MgCu2HfTe4 (I-4)

This crystal was derived from MgCu2SnTe4 (I-4; itself made from Cu2ZnSnS4 by substitution) by replacing Sn by Hf.

How was it computed?
The geometry is from PBE (VASP, 500 eV cutoff) under symmetry constraints. Values from the machine-learned potential PET-MAD-S 1.6 follow a separate relaxation.

Computing times, on virtual CPUs of a shared server
Method | k-points | One run
PBE (VASP) | 9×9×9 | 5.4 min on 6 CPUs
PET-MAD-S 1.6 | n/a | under 1 s on 1 CPU
One run is the wall time to compute the 8-atom cell from scratch, at fixed geometry with those k-points, plus any analysis of its bands, orbitals and charges, which differs between methods.

Spin-orbit coupling is left out of the properties listed below, though the crystal holds Te.

What does the calculation predict?
Band gap (eV): PBE gives 1.01
Formation energy (eV/atom): PBE gives −0.414, PET-MAD-S 1.6 gives −0.523
Volume per atom (Å³): PBE gives 30.47, PET-MAD-S 1.6 gives 29.78
Bulk modulus (GPa): PET-MAD-S 1.6 gives 49
Harmonic-mean electron mass (m_e): PBE gives 0.522

In PBE the gap is indirect; the valence edge is mainly Cu d and Te p; the conduction edge is mainly Hf d.

What is known of its stability?
At 0 K, PET-MAD-S 1.6 finds no imaginary vibration in a supercell of 64 atoms.

Where are the atoms?
The crystal is tetragonal (I-4). Its primitive cell in JSON:
{"lattice_angstrom": [[-3.1256, 3.1256, 6.238], [3.1256, -3.1256, 6.238], [3.1256, 3.1256, -6.238]], "species": ["Mg", "Cu", "Cu", "Hf", "Te", "Te", "Te", "Te"], "fractional": [[0.75, 0.25, 0.5], [0.0, 0.0, 0.0], [0.25, 0.75, 0.5], [0.5, 0.5, 0.0], [0.3512, 0.3783, 0.4825], [0.8958, 0.8687, 0.5175], [0.1313, 0.6488, 0.0271], [0.6217, 0.1042, 0.9729]]}

Hf has 4 Te at 2.76 Å; Mg has 4 Te at 2.82 Å; Cu has 4 Te at 2.62 to 2.63 Å.